Relaxed structures: AlGaO3

In AlGaO3, every Al atom was replaced by In or Lu. Each began in the structure of AlGaO3, and the atoms and the lattice relaxed within its symmetry.

AlGaO3 (Cm), relaxed in PBEsol (VASP):
{"group": "Cm", "cell": {"a": 5.61, "b": 9.831, "c": 5.008, "beta": 90.15}, "sites": [["Al", "4b", 0.1657, 0.1663, 0.9321], ["Ga", "4b", 0.3426, 0.3352, 0.4252], ["O", "2a", 0.1955, 0, 0.0123], ["O", "2a", 0.2354, 0.5, 0.4991], ["O", "4b", 0.1351, 0.2099, 0.5879], ["O", "4b", 0.3912, 0.2726, 0.0767]]}

AlGaO3 (Cm), relaxed in SCAN (GPAW):
{"group": "Cm", "cell": {"a": 5.605, "b": 9.858, "c": 5.023, "beta": 90.34}, "sites": [["Al", "4b", 0.1689, 0.1654, 0.9342], ["Ga", "4b", 0.3417, 0.3346, 0.4252], ["O", "2a", 0.1919, 0, 0.0176], ["O", "2a", 0.2155, 0.5, 0.4887], ["O", "4b", 0.1393, 0.2049, 0.5897], ["O", "4b", 0.3964, 0.2707, 0.0754]]}

AlGaO3 (Cm), relaxed in PBE+D4 (CP2K):
{"group": "Cm", "cell": {"a": 5.57, "b": 9.857, "c": 5.003, "beta": 90.16}, "sites": [["Al", "4b", 0.171, 0.1638, 0.931], ["Ga", "4b", 0.3373, 0.3374, 0.4247], ["O", "2a", 0.2074, 0, 0.0229], ["O", "2a", 0.2159, 0.5, 0.5087], ["O", "4b", 0.1389, 0.2034, 0.5847], ["O", "4b", 0.3912, 0.2763, 0.0715]]}

InGaO3 (Cm), relaxed in PBEsol (VASP):
{"group": "Cm", "cell": {"a": 5.444, "b": 10.555, "c": 5.209, "beta": 94.48}, "sites": [["Ga", "4b", 0.3043, 0.3468, 0.5695], ["In", "4b", 0.1997, 0.1602, 0.1076], ["O", "2a", 0.3578, 0, 0.0138], ["O", "2a", 0.3899, 0.5, 0.4512], ["O", "4b", 0.0243, 0.2658, 0.4022], ["O", "4b", 0.3478, 0.3138, 0.9106]]}

InGaO3 (Cm), relaxed in SCAN (GPAW):
{"group": "Cm", "cell": {"a": 5.451, "b": 10.584, "c": 5.213, "beta": 93.91}, "sites": [["Ga", "4b", 0.3041, 0.3465, 0.5699], ["In", "4b", 0.1989, 0.1599, 0.1092], ["O", "2a", 0.3509, 0, 0.011], ["O", "2a", 0.3968, 0.5, 0.4424], ["O", "4b", 0.0231, 0.2667, 0.4011], ["O", "4b", 0.35, 0.3129, 0.9155]]}

InGaO3 (Cm), relaxed in PBE+D4 (CP2K):
{"group": "Cm", "cell": {"a": 5.423, "b": 10.624, "c": 5.188, "beta": 93.21}, "sites": [["Ga", "4b", 0.301, 0.3488, 0.5733], ["In", "4b", 0.2033, 0.1574, 0.1088], ["O", "2a", 0.3628, 0, 0.9858], ["O", "2a", 0.4015, 0.5, 0.4461], ["O", "4b", 0.0195, 0.2692, 0.4053], ["O", "4b", 0.3441, 0.3186, 0.919]]}

LuGaO3 (Cm), relaxed in PBEsol (VASP):
{"group": "Cm", "cell": {"a": 5.631, "b": 10.686, "c": 5.478, "beta": 98.77}, "sites": [["Ga", "4b", 0.3058, 0.3434, 0.5695], ["Lu", "4b", 0.2162, 0.1697, 0.1091], ["O", "2a", 0.3198, 0, 0.0282], ["O", "2a", 0.3482, 0.5, 0.4617], ["O", "4b", 0.0233, 0.2587, 0.4061], ["O", "4b", 0.3707, 0.3019, 0.8926]]}

LuGaO3 (Cm), relaxed in SCAN (GPAW):
{"group": "Cm", "cell": {"a": 5.625, "b": 10.729, "c": 5.483, "beta": 98.2}, "sites": [["Ga", "4b", 0.3065, 0.3426, 0.569], ["Lu", "4b", 0.2133, 0.1685, 0.1097], ["O", "2a", 0.3158, 0, 0.0255], ["O", "2a", 0.3628, 0.5, 0.4579], ["O", "4b", 0.0213, 0.2616, 0.4049], ["O", "4b", 0.3697, 0.301, 0.897]]}

LuGaO3 (Cm), relaxed in PBE+D4 (CP2K):
{"group": "Cm", "cell": {"a": 5.567, "b": 10.745, "c": 5.389, "beta": 96.47}, "sites": [["Ga", "4b", 0.3022, 0.3464, 0.5718], ["Lu", "4b", 0.214, 0.1648, 0.1097], ["O", "2a", 0.3324, 0, 0.0057], ["O", "2a", 0.3769, 0.5, 0.4518], ["O", "4b", 0.0163, 0.2662, 0.4086], ["O", "4b", 0.3629, 0.3085, 0.9034]]}
